Relaxed structures: BaNi2P4

In BaNi2P4, every Ni atom was replaced by Cu, Pd or Au. Each began in the structure of BaNi2P4, and the atoms and the lattice relaxed within its symmetry.

BaNi2P4 (I4/mmm), relaxed in BEEF-vdW (VASP):
{"group": "I4/mmm", "cell": {"a": 6.594, "c": 5.804}, "sites": [["Ba", "2a", 0, 0, 0], ["Ni", "4d", 0, 0.5, 0.25], ["P", "8j", 0, 0.2404, 0.5]]}

BaCu2P4 (I4/mmm), relaxed in BEEF-vdW (VASP):
{"group": "I4/mmm", "cell": {"a": 6.705, "c": 6.101}, "sites": [["Ba", "2a", 0, 0, 0], ["Cu", "4d", 0, 0.5, 0.25], ["P", "8j", 0, 0.2363, 0.5]]}

BaPd2P4 (I4/mmm), relaxed in BEEF-vdW (VASP):
{"group": "I4/mmm", "cell": {"a": 6.935, "c": 5.989}, "sites": [["Ba", "2a", 0, 0, 0], ["P", "8j", 0, 0.2237, 0.5], ["Pd", "4d", 0, 0.5, 0.25]]}

BaAu2P4 (I4/mmm), relaxed in PBEsol (our DFT code):
{"group": "I4/mmm", "cell": {"a": 6.411, "c": 7.226}, "sites": [["Au", "4d", 0, 0.5, 0.25], ["Ba", "2a", 0, 0, 0], ["P", "8j", 0, 0.2467, 0.5]]}

BaAu2P4 (I4/mmm), relaxed in BEEF-vdW (VASP):
{"group": "I4/mmm", "cell": {"a": 6.556, "c": 7.356}, "sites": [["Au", "4d", 0, 0.5, 0.25], ["Ba", "2a", 0, 0, 0], ["P", "8j", 0, 0.2418, 0.5]]}

BaPd2P4 (I4/mmm), held on the lattice of BaNi2P4, relaxed in r2SCAN (our DFT code):
{"group": "I4/mmm", "cell": {"a": 6.533, "c": 5.754}, "sites": [["Ba", "2a", 0, 0, 0], ["P", "8j", 0, 0.2285, 0.5], ["Pd", "4d", 0, 0.5, 0.25]]}

BaPd2P4 (I4/mmm), held on the lattice of BaNi2P4, relaxed in PBEsol (our DFT code):
{"group": "I4/mmm", "cell": {"a": 6.507, "c": 5.675}, "sites": [["Ba", "2a", 0, 0, 0], ["P", "8j", 0, 0.2289, 0.5], ["Pd", "4d", 0, 0.5, 0.25]]}

BaPd2P4 (I4/mmm), held on the lattice of BaNi2P4, relaxed in BEEF-vdW (VASP):
{"group": "I4/mmm", "cell": {"a": 6.594, "c": 5.804}, "sites": [["Ba", "2a", 0, 0, 0], ["P", "8j", 0, 0.2269, 0.5], ["Pd", "4d", 0, 0.5, 0.25]]}
